Crystal record: Hf3Zr2Se6Te4 (P3m1)

Hf3Zr2Se6Te4 was modelled from Hf3Ti2Se6Te4 (P3m1; itself made from HfSe2 by substitution) by replacing Ti by Zr.

GPAW relaxed the cell in PBE+D3(BJ), with GPAW's PBE PAW data sets, plane waves to 550 eV, Gaussian smearing of 0.1 eV, D3(BJ) dispersion. That geometry also served for SCAN (VASP).

Computing times, on virtual CPUs of a shared server
Method | k-points | One run
PBE+D3(BJ) (GPAW) | 10×10×1 | 3.3 min on 8 CPUs
SCAN (VASP) | 10×10×1 | not given
One run is the wall time to compute the 15-atom cell from scratch, at fixed geometry with those k-points, plus any analysis of its bands, orbitals and charges, which differs between methods.

The density of states is a broadened average over interpolated bands, and can be 20% or more from the value at the Fermi level itself.

The crystal is trigonal, P3m1 (No. 156), with a = 3.769 Å, c = 31.579 Å. Its sites are Zr 1a (0, 0, 0.2067), 1a (0, 0, 0.5976); Se 1b (1/3, 2/3, 0.0518), 1c (2/3, 1/3, 0.3461), 1b (1/3, 2/3, 0.2552), 1b (1/3, 2/3, 0.4454), 1c (2/3, 1/3, 0.7499), 1c (2/3, 1/3, 0.9524); Te 1c (2/3, 1/3, 0.1461), 1c (2/3, 1/3, 0.5385), 1b (1/3, 2/3, 0.6569), 1b (1/3, 2/3, 0.8577); Hf 1a (0, 0, 0.0021), 1a (0, 0, 0.3956), 1a (0, 0, 0.7982).

Property | PBE+D3(BJ) | SCAN
Formation energy (eV/atom) | −1.144 | n/a
Volume per atom (Å³) | 25.90 | n/a
Density of states within 0.4 eV of E_F (states/eV per atom) | 0.25 | 0.20

It has no band gap in PBE+D3(BJ), and the states at the Fermi level are mainly Hf d, Zr d and Te p.